Relaxed structures: AlSn

The crystal structure of AlSn was changed from C2/m to P-6m2, CuPt type or CsCl type. The composition was held, and the atoms and the lattice relaxed within each structure's symmetry.

AlSn (C2/m), relaxed in PBE:
{"group": "C2/m", "cell": {"a": 5.967, "b": 5.69, "c": 5.971, "beta": 113.06}, "sites": [["Al", "4i", 0.217, 0.5, 0.7018], ["Sn", "4i", 0.2388, 0, 0.7827]]}

AlSn (P-6m2), relaxed in PBE:
{"group": "P-6m2", "cell": {"a": 4.276, "c": 3.208}, "sites": [["Al", "1a", 0, 0, 0], ["Sn", "1d", "1/3", "2/3", 0.5]]}

AlSn (R-3m), unstable to distortion according to a learned potential, relaxed in PBE:
{"group": "R-3m", "cell": {"a": 3.259, "c": 15.046}, "sites": [["Al", "3a", 0, 0, 0], ["Sn", "3b", 0, 0, 0.5]]}

AlSn (Pm-3m), unstable to distortion according to a learned potential, relaxed in PBE:
{"group": "Pm-3m", "cell": {"a": 3.57}, "sites": [["Al", "1a", 0, 0, 0], ["Sn", "1b", 0.5, 0.5, 0.5]]}
